Relaxed structures: Ag3POSe3

In Ag3POSe3, every Se atom was replaced by S or Te. Each began in the structure of Ag3POSe3, and the atoms and the lattice relaxed within its symmetry.

Ag3POSe3 (Cm), relaxed in HSE06 (VASP):
{"group": "Cm", "cell": {"a": 9.078, "b": 7.974, "c": 6.82, "beta": 130.51}, "sites": [["Ag", "2a", 0.4963, 0.5, 0.9815], ["Ag", "4b", 0.3582, 0.2181, 0.4382], ["O", "2a", 0.4475, 0, 0.7575], ["P", "2a", 0.3877, 0, 0.918], ["Se", "2a", 0.0652, 0, 0.667], ["Se", "4b", 0.4873, 0.2223, 0.178]]}

Ag3POSe3 (Cm), relaxed in optB88-vdW (SIESTA):
{"group": "Cm", "cell": {"a": 8.815, "b": 8.078, "c": 6.687, "beta": 128.87}, "sites": [["Ag", "2a", 0.0343, 0, 0.0445], ["Ag", "4b", 0.4049, 0.3056, 0.541], ["O", "2a", 0.1919, 0.5, 0.2018], ["P", "2a", 0.4715, 0, 0.0761], ["Se", "2a", 0.4197, 0, 0.3756], ["Se", "4b", 0.3021, 0.2315, 0.8317]]}

Ag3POS3 (Cm), relaxed in PBEsol (VASP):
{"group": "Cm", "cell": {"a": 8.477, "b": 7.446, "c": 6.522, "beta": 130.39}, "sites": [["Ag", "2a", 0.0142, 0, 0.0148], ["Ag", "4b", 0.4258, 0.2823, 0.5688], ["O", "2a", 0.1942, 0.5, 0.2332], ["P", "2a", 0.4612, 0, 0.0759], ["S", "2a", 0.3925, 0, 0.3296], ["S", "4b", 0.3088, 0.2228, 0.8263]]}

Ag3POS3 (Cm), relaxed in r2SCAN (VASP):
{"group": "Cm", "cell": {"a": 8.55, "b": 7.545, "c": 6.549, "beta": 130.08}, "sites": [["Ag", "2a", 0.0131, 0, 0.0258], ["Ag", "4b", 0.4265, 0.2882, 0.5644], ["O", "2a", 0.1876, 0.5, 0.2275], ["P", "2a", 0.4596, 0, 0.0746], ["S", "2a", 0.3938, 0, 0.3278], ["S", "4b", 0.312, 0.2194, 0.8296]]}

Ag3POS3 (Cm), relaxed in optB88-vdW (SIESTA):
{"group": "Cm", "cell": {"a": 8.345, "b": 7.665, "c": 6.509, "beta": 128.42}, "sites": [["Ag", "2a", 0.0229, 0, 0.0581], ["Ag", "4b", 0.411, 0.2947, 0.5481], ["O", "2a", 0.1958, 0.5, 0.201], ["P", "2a", 0.4632, 0, 0.069], ["S", "2a", 0.4118, 0, 0.3502], ["S", "4b", 0.3078, 0.2242, 0.8346]]}

Ag3POTe3 (Cm), relaxed in PBEsol (VASP):
{"group": "Cm", "cell": {"a": 9.345, "b": 8.41, "c": 6.948, "beta": 130.39}, "sites": [["Ag", "2a", 0.0452, 0, 0.026], ["Ag", "4b", 0.349, 0.2109, 0.4459], ["O", "2a", 0.4556, 0, 0.7414], ["P", "2a", 0.3929, 0, 0.8989], ["Te", "2a", 0.0391, 0, 0.6341], ["Te", "4b", 0.4784, 0.2353, 0.182]]}

Ag3POTe3 (Cm), relaxed in r2SCAN (VASP):
{"group": "Cm", "cell": {"a": 9.486, "b": 8.521, "c": 7.073, "beta": 130.52}, "sites": [["Ag", "2a", 0.0309, 0, 0.015], ["Ag", "4b", 0.3531, 0.21, 0.4453], ["O", "2a", 0.4487, 0, 0.7435], ["P", "2a", 0.3916, 0, 0.9008], ["Te", "2a", 0.0441, 0, 0.6424], ["Te", "4b", 0.4831, 0.2316, 0.182]]}

Ag3POS3 (Cm), held on the lattice of Ag3POSe3, relaxed in HSE06 (VASP):
{"group": "Cm", "cell": {"a": 9.079, "b": 7.974, "c": 6.82, "beta": 130.51}, "sites": [["Ag", "2a", 0.4933, 0.5, 0.0251], ["Ag", "4b", 0.3582, 0.282, 0.3859], ["O", "2a", 0.4126, 0, 0.7393], ["P", "2a", 0.3765, 0, 0.9224], ["S", "2a", 0.0839, 0, 0.7398], ["S", "4b", 0.0025, 0.2945, 0.179]]}

Ag3POS3 (Cm), held on the lattice of Ag3POSe3, relaxed in PBEsol (VASP):
{"group": "Cm", "cell": {"a": 8.854, "b": 7.816, "c": 6.708, "beta": 130.64}, "sites": [["Ag", "2a", 0.0216, 0, 0.0403], ["Ag", "4b", 0.3519, 0.2662, 0.3914], ["O", "2a", 0.4218, 0, 0.7372], ["P", "2a", 0.3766, 0, 0.918], ["S", "2a", 0.0702, 0, 0.7167], ["S", "4b", 0.4968, 0.2132, 0.1807]]}

Ag3POS3 (Cm), held on the lattice of Ag3POSe3, relaxed in r2SCAN (VASP):
{"group": "Cm", "cell": {"a": 8.944, "b": 7.903, "c": 6.816, "beta": 130.88}, "sites": [["Ag", "2a", 0.4838, 0.5, 0.9725], ["Ag", "4b", 0.4577, 0.2427, 0.6017], ["O", "2a", 0.1781, 0.5, 0.2544], ["P", "2a", 0.4576, 0, 0.0798], ["S", "2a", 0.3577, 0, 0.2837], ["S", "4b", 0.3194, 0.2105, 0.8249]]}
